Monoclinic Sn2PbGeSeTe3 from first principles

This crystal was modelled from Sn2Ge2SeTe3 (R3m; itself made from GeTe by substitution) by replacing 50% of the Ge by Pb in an ordered pattern.

How was it computed?
We optimised the atoms and lattice with plane-wave PBEsol in VASP, keeping the symmetry. We then ran the hybrid HSE06 (VASP) on the result.

Computing times, on virtual CPUs of a shared AMD EPYC server
Method | k-points | One run
PBEsol (VASP) | 6×4×2 | not given
r2SCAN (GPAW) | 6×4×2 | 8.8 min on 8 CPUs
TASK (GPAW) | 6×4×2 | 8.3 min on 8 CPUs
PBE0 (VASP) | 3×2×1 | not given
HSE06 (VASP) | 3×2×1 | not given
One run is the wall time to compute the 16-atom cell from scratch, at fixed geometry with those k-points, plus any analysis of its bands, orbitals and charges, which differs between methods.

Spin-orbit coupling is left out of the properties listed below, though the crystal holds Pb and Te.

Where are the atoms?
The crystal is monoclinic, Pm (No. 6), with a = 7.573 Å, b = 4.341 Å, c = 14.636 Å, β = 99.9°. Its sites are Ge 1b (0.003, 1/2, 0.5071), 1b (0.763, 1/2, 0.7592); Pb 1a (0.500, 0, 0.4874), 1a (0.252, 0, 0.7483); Se 1a (0.114, 0, 0.3730), 1b (0.624, 1/2, 0.3643); Sn 1a (0.004, 0, 0.0084), 1b (0.503, 1/2, 0.0086), 1a (0.760, 0, 0.2668), 1b (0.249, 1/2, 0.2723); Te 1b (0.872, 1/2, 0.1270), 1a (0.376, 0, 0.1266), 1a (0.876, 0, 0.6108), 1b (0.358, 1/2, 0.6087), 1b (0.106, 1/2, 0.8699), 1a (0.640, 0, 0.8614).

What does the calculation predict?
Property | Method and value
Band gap (eV) | PBEsol gives 0.19, HSE06 gives 0.50
Formation energy (eV/atom) | PBEsol gives −0.275
Volume per atom (Å³) | PBEsol gives 29.63

The machine-learned potential PET-MAD-S 1.6 disagrees on the volume per atom, giving 31.74 Å³.

What is known of its stability?
At 0 K, the machine-learned potential PET-MAD-S 1.6 finds no imaginary vibration in a supercell of 32 atoms. Its PBEsol energy of mixing from Sn2Ge2SeTe3 and Sn2Pb2SeTe3 in the R3m structure is +16 meV/atom.